Relaxed structures: Mn3Al5

In Mn3Al5, every Mn atom was replaced by Fe, Co, Ni or Re. Each began in the structure of Mn3Al5, and the atoms and the lattice relaxed within its symmetry.

Re3Al5 (Cmmm), held on the lattice of Mn3Al5, relaxed in PBEsol (VASP):
{"group": "Cmmm", "cell": {"a": 7.52, "b": 7.573, "c": 3.76}, "sites": [["Al", "2b", 0, 0.5, 0], ["Al", "4e", 0.25, 0.25, 0], ["Al", "4h", 0.2335, 0, 0.5], ["Re", "2a", 0, 0, 0], ["Re", "4j", 0, 0.2769, 0.5]]}
